Relaxed structures: SrCaO4

In SrCaO4, one Ca atom in 9 was replaced by Ba, La or Yb. All runs used one cell of 54 atoms, in which the atoms and the lattice relaxed.

Ba substituting for Ca in SrCaO4 (C2), 1 in 9, relaxed in r2SCAN:
54
Lattice="-7.0461 -1.8627 6.4 7.1193 1.8615 6.3485 3.5431 9.3045 -0.0137" pbc="T T T"
O 1.483 1.688 1.241
O 1.305 5.523 1.155
O 0.229 1.544 2
O 0.535 4.837 2.235
O 4.072 6.678 2.158
Ca -1.817 1.119 3.196
Ca 1.796 3.07 3.191
Ca 1.768 6.679 3.182
Ba 5.342 8.827 3.193
O 3.043 4.848 4.134
O -0.526 6.681 4.149
O -0.533 2.992 4.161
O 6.617 6.65 4.216
O 2.887 8.534 4.169
O 3.356 1.562 4.379
O 2.109 1.709 5.151
O -1.262 3.717 5.248
O 5.858 3.703 5.194
O 2.269 5.528 5.215
O -1.249 7.424 5.228
O -1.28 0.022 5.271
O 5.9 7.343 5.328
Sr 3.566 3.621 6.297
Sr -3.487 -0.006 6.377
Sr 0.012 1.871 6.398
Sr -3.517 3.686 6.366
Sr 7.144 5.456 6.438
Sr 0.039 5.574 6.368
Sr 3.591 7.41 6.351
Sr 7.14 9.26 6.388
O 4.865 1.803 7.521
O -2.205 1.856 7.513
O 1.319 3.703 7.522
O -2.265 5.539 7.457
O 4.817 5.531 7.474
O 1.379 7.455 7.466
O 4.857 9.29 7.495
O -2.934 1.141 8.603
O 4.095 1.081 8.579
O 0.583 2.975 8.604
O 4.099 4.794 8.555
O 0.718 6.692 8.556
O 4.142 8.544 8.575
Ca 5.346 6.655 9.533
Ca 1.894 8.566 9.526
Ca 1.823 1.097 9.552
Ca -1.696 2.984 9.569
Ca 1.839 4.802 9.557
O -0.456 1.109 10.517
O 3.069 2.951 10.503
O 3.093 6.683 10.503
O 2.33 3.676 11.581
O 2.316 7.403 11.557
Sr 3.593 9.277 12.686

Ba substituting for Ca in SrCaO4 (C2), 1 in 9, relaxed in PBEsol:
54
Lattice="-6.9604 -1.858 6.3203 7.0865 1.8584 6.3292 3.5143 9.2819 0.0024" pbc="T T T"
O 1.285 5.52 1.145
O 1.464 1.693 1.227
O 0.24 1.511 2.003
O 0.55 4.808 2.22
O 4.053 6.658 2.165
Ca -1.789 1.113 3.163
Ca 1.794 3.052 3.174
Ca 1.771 6.657 3.167
Ba 5.309 8.799 3.19
O -0.516 2.979 4.123
O 3.028 4.816 4.114
O -0.504 6.656 4.111
O 6.57 6.629 4.204
O 2.878 8.506 4.154
O 3.333 1.518 4.332
O 2.128 1.722 5.134
O -1.239 0.03 5.231
O -1.215 3.718 5.208
O 5.84 3.701 5.185
O 2.292 5.528 5.19
O -1.203 7.412 5.184
O 5.886 7.342 5.31
Sr -3.434 0 6.316
Sr 0.039 1.871 6.346
Sr 3.561 3.626 6.271
Sr -3.459 3.686 6.303
Sr 0.067 5.568 6.319
Sr 3.59 7.402 6.321
Sr 7.112 5.455 6.411
Sr 7.108 9.247 6.369
O -2.169 1.862 7.439
O -2.226 5.539 7.391
O 4.803 5.528 7.434
O 1.391 7.445 7.411
O 4.835 1.815 7.475
O 1.324 3.704 7.467
O 4.838 9.276 7.457
O -2.867 1.132 8.527
O 4.106 1.068 8.532
O 0.618 2.957 8.543
O 4.103 4.779 8.507
O 0.75 6.668 8.491
O 4.149 8.515 8.531
Ca 1.849 1.092 9.485
Ca -1.643 2.973 9.485
Ca 1.86 4.79 9.49
Ca 5.344 6.638 9.484
Ca 1.917 8.542 9.463
O -0.411 1.1 10.433
O 3.081 2.936 10.431
O 3.105 6.658 10.432
O 2.375 3.682 11.503
O 2.364 7.398 11.485
Sr 3.618 9.263 12.604

Ba substituting for Ca in SrCaO4 (C2), 1 in 9, relaxed in HSE06:
54
Lattice="-6.9595 -1.8797 6.4088 7.0868 1.8805 6.4184 3.5135 9.3938 0.0029" pbc="T T T"
O 1.431 1.737 1.225
O 1.257 5.597 1.172
O 0.276 1.479 2.064
O 0.569 4.854 2.233
O 4.065 6.727 2.172
Ca -1.791 1.116 3.204
Ca 1.795 3.063 3.216
Ca 1.767 6.722 3.211
Ba 5.306 8.863 3.231
O -0.534 3.015 4.204
O 3.009 4.864 4.191
O -0.515 6.735 4.186
O 2.854 8.603 4.228
O 6.551 6.701 4.285
O 3.3 1.492 4.359
O 2.158 1.76 5.216
O -1.179 7.507 5.247
O -1.217 0.038 5.291
O 5.858 3.746 5.254
O -1.194 3.774 5.275
O 2.317 5.605 5.253
O 5.903 7.442 5.373
Sr -3.429 0.015 6.404
Sr 0.039 1.908 6.432
Sr -3.459 3.743 6.39
Sr 3.56 3.7 6.371
Sr 0.069 5.649 6.405
Sr 3.588 7.509 6.417
Sr 7.108 5.546 6.491
Sr 7.108 9.379 6.453
O -2.185 1.892 7.55
O -2.248 5.607 7.501
O 1.371 7.542 7.526
O 4.807 1.849 7.579
O 1.303 3.755 7.579
O 4.787 5.604 7.559
O 4.817 9.394 7.574
O -2.847 1.142 8.623
O 4.121 1.084 8.628
O 0.635 2.992 8.644
O 4.117 4.839 8.618
O 0.773 6.745 8.596
O 4.166 8.617 8.638
Ca 1.854 1.09 9.618
Ca -1.645 2.986 9.617
Ca 1.862 4.834 9.622
Ca 5.347 6.707 9.623
Ca 1.922 8.634 9.603
O -0.421 1.114 10.602
O 3.065 2.97 10.595
O 3.089 6.736 10.599
O 2.389 7.496 11.643
O 2.396 3.733 11.658
Sr 0.106 -0.004 12.785

La substituting for Ca in SrCaO4 (C2), 1 in 9, spin-polarized, relaxed in r2SCAN:
54
Lattice="-7.0163 -1.9124 6.4414 7.081 1.8443 6.3627 3.535 9.3541 -0.0654" pbc="T T T"
O 1.288 5.585 1.129
O 1.332 1.781 1.168
O 4.084 6.694 2.14
O 0.469 1.176 2.216
O 0.562 4.847 2.209
La 5.353 8.623 3.147
Ca -1.777 1.139 3.195
Ca 1.783 3.017 3.182
Ca 1.763 6.694 3.178
O 3.04 4.826 4.113
O -0.473 6.738 4.144
O 2.994 8.564 4.087
O 3.09 1.215 4.178
O -0.506 3.006 4.163
O 6.44 6.59 4.215
O -1.192 0.04 5.196
O 2.214 1.804 5.222
O 5.803 3.676 5.209
O 2.318 5.565 5.19
O -1.268 7.426 5.202
O -1.207 3.759 5.252
O 5.861 7.453 5.278
Sr -3.467 -0.043 6.368
Sr 0.014 1.877 6.409
Sr -3.491 3.671 6.351
Sr 3.552 3.709 6.367
Sr 7.094 5.528 6.393
Sr 0.122 5.661 6.436
Sr 3.585 7.467 6.36
Sr 7.126 9.344 6.368
O 1.432 7.605 7.259
O -2.227 1.819 7.53
O 4.832 1.842 7.535
O -2.26 5.558 7.494
O 4.851 5.554 7.519
O 4.853 9.338 7.488
O 1.322 3.672 7.56
O -2.964 1.076 8.597
O 4.117 1.092 8.618
O 0.564 2.955 8.633
O 4.098 4.83 8.588
O 4.165 8.572 8.576
O 0.454 6.52 8.834
Ca 1.805 8.43 9.417
Ca 1.804 1.075 9.595
Ca -1.726 2.837 9.596
Ca 1.789 4.807 9.583
Ca 5.356 6.695 9.569
O 3.05 2.955 10.542
O 3.083 6.674 10.518
O -0.508 1.023 10.553
O 2.272 3.658 11.606
O 2.292 7.37 11.576
Sr 3.566 9.264 12.663

La substituting for Ca in SrCaO4 (C2), 1 in 9, spin-polarized, relaxed in PBEsol:
54
Lattice="-6.9323 -1.9079 6.3632 7.0487 1.8411 6.3429 3.5057 9.3344 -0.0496" pbc="T T T"
O 1.269 5.584 1.12
O 1.301 1.8 1.156
O 4.062 6.672 2.14
O 0.488 1.148 2.205
O 0.572 4.83 2.196
La 5.312 8.586 3.147
Ca -1.752 1.135 3.163
Ca 1.782 3.004 3.165
Ca 1.761 6.677 3.159
O -0.487 2.989 4.124
O 3.027 4.808 4.09
O -0.459 6.711 4.108
O 2.982 8.544 4.07
O 3.061 1.181 4.152
O 6.408 6.578 4.206
O -1.152 0.047 5.155
O 2.247 1.826 5.201
O 5.789 3.679 5.197
O -1.162 3.755 5.207
O 2.337 5.567 5.162
O -1.223 7.419 5.162
O 5.838 7.436 5.263
Sr -3.413 -0.04 6.313
Sr -3.436 3.671 6.287
Sr 3.552 3.715 6.336
Sr 3.574 7.46 6.333
Sr 7.093 9.33 6.344
Sr 0.042 1.878 6.359
Sr 7.062 5.527 6.372
Sr 0.153 5.659 6.387
O 1.436 7.596 7.206
O -2.216 5.55 7.423
O 4.833 9.324 7.448
O -2.191 1.824 7.462
O 4.809 1.847 7.493
O 1.33 3.675 7.5
O 4.83 5.555 7.483
O -2.9 1.067 8.527
O 4.103 4.814 8.545
O 4.167 8.55 8.53
O 4.122 1.082 8.57
O 0.602 2.94 8.569
O 0.489 6.493 8.777
Ca 1.822 8.407 9.348
Ca 1.828 1.069 9.529
Ca -1.67 2.83 9.516
Ca 1.816 4.793 9.516
Ca 5.352 6.68 9.518
O 3.094 6.65 10.447
O -0.463 1.017 10.469
O 3.062 2.935 10.472
O 2.317 3.662 11.531
O 2.337 7.368 11.502
Sr 3.59 9.253 12.584

La substituting for Ca in SrCaO4 (C2), 1 in 9, spin-polarized, relaxed in HSE06:
54
Lattice="-6.9208 -1.9294 6.4499 7.0436 1.867 6.4372 3.5019 9.4512 -0.045" pbc="T T T"
O 1.26 1.85 1.175
O 1.246 5.665 1.151
O 0.526 1.139 2.224
O 0.588 4.889 2.213
O 4.073 6.76 2.156
Ca -1.74 1.127 3.208
Ca 1.782 3.023 3.215
Ca 1.756 6.746 3.209
La 5.32 8.653 3.188
O 3.023 1.173 4.23
O -0.497 3.023 4.2
O 3.007 4.868 4.171
O -0.475 6.788 4.185
O 2.972 8.643 4.153
O 6.366 6.656 4.292
O -1.123 0.053 5.217
O 2.36 5.645 5.233
O -1.191 7.527 5.23
O 2.284 1.874 5.28
O 5.807 3.732 5.268
O -1.141 3.801 5.271
O 5.852 7.549 5.33
Sr -3.41 -0.014 6.401
Sr 0.047 1.914 6.448
Sr -3.429 3.736 6.377
Sr 3.556 3.781 6.433
Sr 3.575 7.57 6.429
Sr 7.087 9.468 6.442
Sr 7.054 5.624 6.465
Sr 0.155 5.738 6.472
O 1.416 7.704 7.325
O -2.23 5.627 7.537
O -2.211 1.858 7.582
O 4.792 1.877 7.611
O 1.312 3.727 7.61
O 4.807 5.636 7.603
O 4.81 9.448 7.569
O -2.88 1.08 8.635
O 4.181 8.653 8.637
O 4.137 1.098 8.675
O 0.62 2.977 8.67
O 4.126 4.868 8.654
O 0.51 6.568 8.879
Ca 1.821 8.498 9.499
Ca 1.819 4.837 9.647
Ca 1.83 1.066 9.663
Ca -1.667 2.848 9.655
Ca 5.348 6.748 9.658
O -0.467 1.037 10.637
O 3.044 2.971 10.64
O 3.079 6.734 10.619
O 2.343 3.724 11.687
O 2.367 7.477 11.665
Sr 0.096 -0.058 12.815

Yb substituting for Ca in SrCaO4 (C2), 1 in 9, relaxed in r2SCAN:
54
Lattice="-6.924 -1.868 6.3673 7.0485 1.8679 6.3764 3.493 9.3401 0.0022" pbc="T T T"
O 1.258 1.877 1.141
O 1.268 5.606 1.151
O 0.579 1.086 2.23
O 0.552 4.858 2.226
O 4.047 6.711 2.228
Ca -1.7 1.107 3.189
Ca 1.779 2.976 3.187
Ca 1.785 6.719 3.191
Yb 5.268 8.555 3.189
O 2.975 1.084 4.145
O -0.479 2.99 4.144
O 3.011 4.855 4.149
O -0.481 6.724 4.141
O 6.485 6.712 4.146
O 3.085 8.573 4.118
O -1.196 0.002 5.214
O 2.298 1.877 5.233
O -1.204 3.731 5.218
O 5.785 3.731 5.227
O 2.297 5.604 5.224
O -1.204 7.465 5.217
O 5.778 7.473 5.231
Sr -3.428 0.001 6.365
Sr 0.061 1.87 6.37
Sr -3.434 3.736 6.361
Sr 3.559 3.748 6.381
Sr 0.069 5.611 6.367
Sr 7.049 5.614 6.38
Sr 3.545 7.486 6.382
Sr 7.048 9.353 6.386
O -2.174 1.861 7.523
O 4.829 1.868 7.527
O 1.327 3.732 7.523
O -2.164 5.6 7.512
O 4.822 5.607 7.527
O 1.322 7.469 7.527
O 4.823 9.336 7.531
O -2.891 1.111 8.597
O 4.118 1.121 8.606
O 0.607 2.987 8.598
O 4.108 4.856 8.604
O 0.53 6.699 8.626
O 4.1 8.594 8.606
Ca 1.841 1.114 9.56
Ca -1.656 2.957 9.557
Ca 1.836 4.849 9.553
Ca 5.334 6.719 9.561
Ca 1.823 8.57 9.555
O -0.43 1.11 10.517
O 3.072 2.99 10.517
O 3.059 6.721 10.517
O 2.345 3.732 11.589
O 2.347 7.467 11.597
Sr 0.127 0.008 12.736

Yb substituting for Ca in SrCaO4 (C2), 1 in 9, relaxed in PBEsol:
54
Lattice="-6.8509 -1.8623 6.2907 7.0189 1.8617 6.3483 3.467 9.3117 0.014" pbc="T T T"
O 1.242 1.88 1.13
O 1.252 5.596 1.141
O 0.589 1.068 2.218
O 0.558 4.837 2.212
O 4.031 6.683 2.229
Ca -1.675 1.102 3.155
Ca 1.777 2.963 3.166
Ca 1.782 6.697 3.17
Yb 5.242 8.529 3.18
O 2.965 1.068 4.118
O -0.464 2.973 4.105
O 2.999 4.835 4.122
O -0.467 6.696 4.103
O 6.456 6.689 4.131
O 3.07 8.538 4.098
O -1.159 0.007 5.17
O 2.313 1.882 5.203
O -1.17 3.724 5.174
O 5.77 3.726 5.207
O 2.306 5.593 5.193
O -1.168 7.448 5.173
O 5.762 7.454 5.211
Sr -3.382 0.005 6.3
Sr 0.084 1.868 6.317
Sr -3.387 3.729 6.297
Sr 3.555 3.74 6.339
Sr 0.09 5.596 6.313
Sr 3.54 7.465 6.343
Sr 7.019 5.6 6.352
Sr 7.016 9.329 6.356
O -2.141 1.862 7.449
O -2.13 5.586 7.439
O 4.81 1.868 7.478
O 1.333 3.728 7.461
O 4.804 5.594 7.478
O 1.325 7.453 7.467
O 4.802 9.313 7.482
O -2.837 1.102 8.518
O 0.636 2.971 8.53
O 4.11 4.833 8.549
O 4.117 1.112 8.552
O 0.564 6.672 8.553
O 4.101 8.56 8.552
Ca 1.86 1.109 9.488
Ca -1.609 2.948 9.472
Ca 1.856 4.832 9.481
Ca 5.327 6.697 9.5
Ca 1.841 8.544 9.485
O -0.392 1.1 10.426
O 3.082 2.972 10.439
O 3.068 6.693 10.439
O 2.38 3.727 11.507
O 2.379 7.45 11.514
Sr 0.171 0.012 12.634

Yb substituting for Ca in SrCaO4 (C2), 1 in 9, relaxed in HSE06:
54
Lattice="-6.8557 -1.886 6.3672 7.0352 1.886 6.4374 3.4732 9.4282 0.0175" pbc="T T T"
O 1.235 1.899 1.158
O 1.226 5.663 1.164
O 0.562 1.138 2.217
O 0.575 4.886 2.225
O 4.038 6.753 2.224
Ca -1.696 1.103 3.194
Ca 1.783 2.994 3.211
Ca 1.78 6.755 3.208
Yb 5.254 8.656 3.227
O 2.999 1.14 4.205
O -0.486 3.001 4.179
O 2.99 4.889 4.197
O 6.465 6.75 4.228
O -0.485 6.77 4.179
O 2.982 8.66 4.2
O -1.146 0.011 5.243
O -1.139 3.78 5.238
O -1.139 7.549 5.238
O 2.334 1.907 5.266
O 5.804 3.773 5.274
O 2.335 5.667 5.255
O 5.814 7.538 5.284
Sr -3.382 0.019 6.384
Sr 0.089 1.909 6.403
Sr 7.035 1.905 6.435
Sr -3.388 3.783 6.377
Sr 3.564 3.795 6.422
Sr 0.092 5.677 6.399
Sr 7.036 5.67 6.444
Sr 3.564 7.565 6.421
Sr 7.037 9.452 6.44
O -2.152 1.89 7.547
O -2.161 5.65 7.535
O 4.793 1.894 7.586
O 1.318 3.781 7.568
O 4.79 5.666 7.588
O 1.328 7.551 7.563
O 4.793 9.437 7.583
O -2.806 1.113 8.607
O 4.139 1.113 8.643
O 0.665 2.999 8.625
O 4.136 4.886 8.645
O 0.669 6.773 8.622
O 4.141 8.659 8.642
Ca 1.872 1.099 9.612
Ca -1.602 2.978 9.594
Ca 1.871 4.868 9.613
Ca 5.344 6.757 9.631
Ca 1.877 8.645 9.611
O -0.393 1.112 10.583
O 3.077 2.997 10.597
O 3.077 6.771 10.597
O 2.422 3.774 11.655
O 2.422 7.549 11.655
